Relaxed structures: Co2Ni2Cu3

Hydrostatic pressure was applied to Co2Ni2Cu3. The atoms and the lattice relaxed at each pressure.

Co2Ni2Cu3 (Imm2), spin-polarized, relaxed in PBEsol:
{"group": "Imm2", "cell": {"a": 2.457, "b": 3.558, "c": 17.256}, "sites": [["Co", "2a", 0, 0, 0.144], ["Co", "2a", 0, 0, 0.857], ["Cu", "2a", 0, 0, 0.2859], ["Cu", "2a", 0, 0, 0.4289], ["Cu", "2a", 0, 0, 0.5712], ["Ni", "2a", 0, 0, 0.0004], ["Ni", "2a", 0, 0, 0.7126]]}

Co2Ni2Cu3 (Imm2), at 4 GPa, spin-polarized, relaxed in PBEsol:
{"group": "Imm2", "cell": {"a": 2.442, "b": 3.535, "c": 17.153}, "sites": [["Co", "2a", 0, 0, 0.144], ["Co", "2a", 0, 0, 0.857], ["Cu", "2a", 0, 0, 0.2859], ["Cu", "2a", 0, 0, 0.4289], ["Cu", "2a", 0, 0, 0.5712], ["Ni", "2a", 0, 0, 0.0004], ["Ni", "2a", 0, 0, 0.7126]]}

Co2Ni2Cu3 (Imm2), at 8 GPa, spin-polarized, relaxed in PBEsol:
{"group": "Imm2", "cell": {"a": 2.428, "b": 3.513, "c": 17.059}, "sites": [["Co", "2a", 0, 0, 0.1439], ["Co", "2a", 0, 0, 0.857], ["Cu", "2a", 0, 0, 0.2859], ["Cu", "2a", 0, 0, 0.4289], ["Cu", "2a", 0, 0, 0.5712], ["Ni", "2a", 0, 0, 0.0004], ["Ni", "2a", 0, 0, 0.7127]]}

Co2Ni2Cu3 (Imm2), at 16 GPa, spin-polarized, relaxed in PBEsol:
{"group": "Imm2", "cell": {"a": 2.404, "b": 3.474, "c": 16.892}, "sites": [["Co", "2a", 0, 0, 0.1439], ["Co", "2a", 0, 0, 0.857], ["Cu", "2a", 0, 0, 0.2859], ["Cu", "2a", 0, 0, 0.4289], ["Cu", "2a", 0, 0, 0.5712], ["Ni", "2a", 0, 0, 0.0004], ["Ni", "2a", 0, 0, 0.7128]]}
